Crystal record: MgMnRu4Ga2 (Immm)

MgMnRu4Ga2 was derived from MgMnRu4Ga2 (P4/mmm) by rearranging the Mg and Ga atoms into a pattern of space group Immm.

Structure relaxed by PBEsol in the program VASP. Also run on that structure: r2SCAN (VASP). Relaxed separately: the machine-learned potential PET-OMat-S.

Computing times, on virtual CPUs of a shared Intel Xeon server
Method | k-points | One run
PBEsol (VASP) | 6×6×6 | not given
r2SCAN (VASP) | 6×6×6 | not given
OFR2 (VASP) | 6×6×6 | not given
PET-OMat-S | n/a | under 1 s on 1 CPU
PBEsol+DMFT (w2dynamics) | 6×6×6 | 19 min on 8 CPUs
One run is the wall time to compute the 16-atom cell from scratch, at fixed geometry with those k-points, plus any analysis of its bands, orbitals and charges, which differs between methods. DMFT's k-points and times are for primitive cells, which can have fewer atoms, and one run covers its bands and all the iterations of its loop.

The formation energy's elemental references include antiferromagnetic fcc Mn. Bulk MgMnRu4Ga2 (Immm order) was computed with parallel spins. At its relaxed geometry under PBEsol, one antiparallel start ends within 15 meV per magnetic atom, so the true order is left open.

The crystal is orthorhombic (Immm). Its primitive cell in POSCAR format:
MgMnRu4Ga2
1.0
-4.2367 4.2367 0
-4.2226 -4.2226 0
4.2296 -0.007 6.0303
Mg Ga Mn Ru
2 4 2 8
Direct
0 0 0
0 0.5 0
0.5 0.5 0
0.2386 0.2386 0.4771
0.7614 0.7614 0.5229
0.5 0 0
0.2468 0.7468 0.4936
0.7532 0.2532 0.5064
0.3957 0.8764 0.2619
0.8662 0.3855 0.2619
0.6043 0.1236 0.7381
0.1338 0.6145 0.7381
0.8662 0.8764 0.2619
0.3957 0.3855 0.2619
0.1338 0.1236 0.7381
0.6043 0.6145 0.7381

Property | Method and value
Formation energy (eV/atom) | PBEsol gives −0.151, PET-OMat-S gives −0.154
Spin moment per atom (μB) | PBEsol gives 0.25, r2SCAN gives 0.18
Volume per atom (Å³) | PBEsol gives 13.49, PET-OMat-S gives 13.98
Bulk modulus (GPa) | PET-OMat-S gives 178

It has no band gap in PBEsol, and the states at the Fermi level are mainly Ru d. Dynamical mean-field theory (PBEsol+DMFT in w2dynamics; U = 6 eV and J = 0.76 eV on Mn d; U = 4.7 eV and J = 0.62 eV on Ru d) describes the paramagnet at 600 K. Such results depend on U and J. The paramagnet is a metal whose carriers scatter off the localised d electrons of Mn, so no mass enhancement is given. It has unscreened d moments of up to 2.8 μB.

At 0 K, PET-OMat-S finds no imaginary vibration in a supercell of 64 atoms.